Relaxed structures: GeBi2Sb2I2

Biaxial strain was applied to GeBi2Sb2I2 in the (0001) plane. Positive strain is tensile. Indices refer to the conventional cell of the ordered crystal (R-3m). The atoms and the rest of the lattice relaxed, so that the only stress is the imposed one.

GeBi2Sb2I2 (R-3m), -0.8% biaxial strain in the (0001) plane, relaxed in rev-vdW-DF2 (VASP):
{"group": "R-3m", "cell": {"a": 4.339, "c": 42.816}, "sites": [["Bi", "6c", 0, 0, 0.413], ["Ge", "3a", 0, 0, 0], ["I", "6c", 0, 0, 0.1291], ["Sb", "6c", 0, 0, 0.2955]]}

GeBi2Sb2I2 (R-3m), -1.6% biaxial strain in the (0001) plane, relaxed in rev-vdW-DF2 (VASP):
{"group": "R-3m", "cell": {"a": 4.304, "c": 43.095}, "sites": [["Bi", "6c", 0, 0, 0.413], ["Ge", "3a", 0, 0, 0], ["I", "6c", 0, 0, 0.1292], ["Sb", "6c", 0, 0, 0.2956]]}

GeBi2Sb2I2 (R-3m), -2.4% biaxial strain in the (0001) plane, relaxed in rev-vdW-DF2 (VASP):
{"group": "R-3m", "cell": {"a": 4.269, "c": 43.363}, "sites": [["Bi", "6c", 0, 0, 0.4131], ["Ge", "3a", 0, 0, 0], ["I", "6c", 0, 0, 0.1293], ["Sb", "6c", 0, 0, 0.2957]]}

GeBi2Sb2I2 (R-3m), -2.4% biaxial strain in the (0001) plane, other dimensions held, relaxed in rev-vdW-DF2 (VASP):
{"group": "R-3m", "cell": {"a": 4.269, "c": 42.525}, "sites": [["Bi", "6c", 0, 0, 0.414], ["Ge", "3a", 0, 0, 0], ["I", "6c", 0, 0, 0.1307], ["Sb", "6c", 0, 0, 0.2954]]}
